Relaxed structures: CeLaH4

The amount of Sr in CeLaH4 was varied, by putting it in place of one Ce atom in cells of 42 and 24 atoms. In each cell the atoms and the lattice relaxed.

Sr substituting for Ce in CeLaH4 (R-3m), 14.3% Sr, spin-polarized, relaxed in PBEsol (VASP):
{"group": "R-3", "cell": {"a": 10.305, "c": 19.113}, "sites": [["Ce", "18f", 0.046, 0.8102, 0.6666], ["H", "6c", 0, 0, 0.1282], ["H", "6c", 0, 0, 0.3728], ["H", "18f", 0.0462, 0.8079, 0.2944], ["H", "18f", 0.048, 0.8096, 0.789], ["H", "18f", 0.0482, 0.8102, 0.5447], ["H", "18f", 0.0502, 0.7993, 0.0409], ["La", "3b", 0, 0, 0.5], ["La", "18f", 0.0475, 0.8087, 0.1672], ["Sr", "3a", 0, 0, 0]]}

Sr substituting for Ce in CeLaH4 (R-3m), 25% Sr, spin-polarized, relaxed in PBEsol (VASP):
{"group": "R-3m", "cell": {"a": 7.822, "c": 19.165}, "sites": [["Ce", "9e", 0, 0.5, 0], ["H", "6c", 0, 0, 0.1279], ["H", "6c", 0, 0, 0.3726], ["H", "18h", 0.0005, 0.5002, 0.1223], ["H", "18h", 0.0159, 0.508, 0.3742], ["La", "3b", 0, 0, 0.5], ["La", "9d", 0, 0.5, 0.5], ["Sr", "3a", 0, 0, 0]]}
